Relaxed structures: HfRe2

Films of HfRe2 with (10-10) faces were cut to different thicknesses. Each has the bulk's composition, and bare surfaces. The in-plane lattice was held at the bulk's, and all atoms relaxed.

HfRe2 (P63/mmc), relaxed in PBEsol (VASP):
{"group": "P6_3/mmc", "cell": {"a": 5.219, "c": 8.554}, "sites": [["Hf", "4f", "1/3", "2/3", 0.0616], ["Re", "2a", 0, 0, 0], ["Re", "6h", 0.172, 0.3439, 0.75]]}

The (10-10) surface of HfRe2 (P63/mmc), 4.5 Å film, relaxed in PBEsol (VASP):
12
Lattice="5.2191 0 0 0 8.5535 0 0 0 16.109" pbc="T T F"
Re 2.61 2.138 6.619
Hf 0 0.582 6.661
Hf 0 3.695 6.661
Re 1.176 6.415 7.289
Re 4.043 6.415 7.289
Re 2.61 0 8.054
Re 2.61 4.277 8.054
Re 1.176 2.138 8.82
Re 4.043 2.138 8.82
Hf 0 4.859 9.448
Hf 0 7.971 9.448
Re 2.61 6.415 9.49

The (10-10) surface of HfRe2 (P63/mmc), 9.0 Å film, relaxed in PBEsol (VASP):
24
Lattice="5.2191 0 0 0 8.5535 0 0 0 20.6288" pbc="T T F"
Hf 0 0.513 6.717
Re 2.61 2.138 6.671
Hf 0 3.764 6.717
Re 1.241 6.415 7.308
Re 3.978 6.415 7.308
Re 2.61 4.308 7.929
Re 2.61 8.522 7.929
Re 1.251 2.138 8.842
Re 3.968 2.138 8.842
Hf 0 4.827 9.602
Re 2.61 6.415 9.6
Hf 0 8.003 9.602
Hf 2.61 0.551 11.027
Re 0 2.138 11.029
Hf 2.61 3.726 11.027
Re 1.359 6.415 11.786
Re 3.86 6.415 11.786
Re 0 0.031 12.699
Re 0 4.246 12.699
Re 1.368 2.138 13.32
Re 3.851 2.138 13.32
Hf 2.61 4.79 13.912
Hf 2.61 8.041 13.912
Re 0 6.415 13.957

The (10-10) surface of HfRe2 (P63/mmc), 13.6 Å film, relaxed in PBEsol (VASP):
36
Lattice="5.2191 0 0 0 8.5535 0 0 0 25.1487" pbc="T T F"
Re 2.61 2.138 6.645
Hf 0 0.52 6.712
Hf 0 3.757 6.712
Re 1.245 6.415 7.31
Re 3.974 6.415 7.31
Re 2.61 4.307 7.919
Re 2.61 8.523 7.919
Re 1.256 2.138 8.849
Re 3.963 2.138 8.849
Hf 0 4.819 9.592
Re 2.61 6.415 9.627
Hf 0 8.012 9.592
Hf 2.61 0.54 11.048
Re 0 2.138 11.03
Hf 2.61 3.737 11.048
Re 1.351 6.415 11.808
Re 3.868 6.415 11.808
Re 0 0 12.574
Re 0 4.277 12.574
Re 1.351 2.138 13.34
Re 3.868 2.138 13.34
Hf 2.61 4.816 14.1
Re 0 6.415 14.119
Hf 2.61 8.014 14.1
Re 2.61 2.138 15.521
Hf 0 0.542 15.557
Hf 0 3.735 15.557
Re 1.256 6.415 16.3
Re 3.963 6.415 16.3
Re 2.61 0.03 17.229
Re 2.61 4.246 17.229
Re 1.245 2.138 17.839
Re 3.974 2.138 17.839
Hf 0 4.797 18.437
Hf 0 8.033 18.437
Re 2.61 6.415 18.503
